Relaxed structures: ScNbO4

Hydrostatic pressure was applied to ScNbO4. The atoms and the lattice relaxed at each pressure.

ScNbO4 (P-4m2), at 12 GPa, relaxed in PBEsol (Quantum ESPRESSO):
{"group": "P-4m2", "cell": {"a": 3.432, "c": 5.009}, "sites": [["Nb", "1a", 0, 0, 0], ["O", "2g", 0, 0.5, 0.1903], ["O", "2g", 0, 0.5, 0.7142], ["Sc", "1c", 0.5, 0.5, 0.5]]}
